Relaxed structures: Hf2Te3S3

Sheets with different numbers of (001) layers were taken from layered Hf2Te3S3, stacked as in the bulk. Indices refer to the conventional cell of the ordered crystal (Pm). Each sheet stands free in vacuum, and its atoms and in-plane lattice relaxed.

Hf2Te3S3 (Pm), relaxed in PBE+D3(BJ):
{"group": "Pm", "cell": {"a": 5.866, "b": 3.682, "c": 9.58, "beta": 101.71}, "sites": [["Hf", "1a", 0.7535, 0, 0.8557], ["Hf", "1b", 0.2369, 0.5, 0.1727], ["S", "1a", 0.1104, 0, 0.3282], ["S", "1a", 0.4726, 0, 0.334], ["S", "1b", 0.802, 0.5, 0.0482], ["Te", "1a", 0.2732, 0, 0.9483], ["Te", "1b", 0.4412, 0.5, 0.6649], ["Te", "1b", 0.9103, 0.5, 0.6481]]}

A sheet of Hf2Te3S3 (Pm), 1 layer, relaxed in PBE+D3(BJ):
8
Lattice="3.6772 0 0 0 5.8629 0 0 0 19.4294" pbc="T T F"
S 0 2.06 6.413
S 0 5.819 6.576
Hf 1.839 1.055 7.99
S 1.839 4.625 9.202
Te 0 1.72 10.098
Hf 0 4.705 11.005
Te 1.839 0.222 12.914
Te 1.839 3.246 12.85

A sheet of Hf2Te3S3 (Pm), 2 layers, relaxed in PBE+D3(BJ):
16
Lattice="3.6747 0 0 0 5.8513 0 0 0 28.8063" pbc="T T F"
S 0 2.004 6.386
S 0 5.751 6.542
Hf 1.837 0.994 7.958
S 1.837 4.554 9.166
Te 0 1.655 10.07
Hf 0 4.638 10.976
Te 1.837 3.168 12.783
Te 1.837 0.15 12.901
S 0 4.096 15.869
S 0 1.987 15.964
Hf 1.837 3.057 17.404
S 1.837 0.75 18.598
Te 0 3.703 19.515
Hf 0 0.827 20.405
Te 1.837 2.204 22.319
Te 1.837 5.223 22.258

A sheet of Hf2Te3S3 (Pm), 3 layers, relaxed in PBE+D3(BJ):
24
Lattice="3.6732 0 0 0 5.8467 0 0 0 38.1832" pbc="T T F"
S 0 1.986 6.359
S 0 5.727 6.512
Hf 1.837 0.974 7.93
S 1.837 4.526 9.136
Te 0 1.63 10.043
Hf 0 4.608 10.947
Te 1.837 3.139 12.756
Te 1.837 0.124 12.874
S 0 4.047 15.847
S 0 1.938 15.929
Hf 1.837 2.997 17.375
S 1.837 0.693 18.562
Te 0 3.642 19.489
Hf 0 0.774 20.377
Te 1.837 5.153 22.188
Te 1.837 2.133 22.307
S 0 0.208 25.276
S 0 3.945 25.364
Hf 1.837 5.012 26.807
S 1.837 2.701 27.999
Te 0 5.65 28.92
Hf 0 2.775 29.808
Te 1.837 1.322 31.662
Te 1.837 4.151 31.723
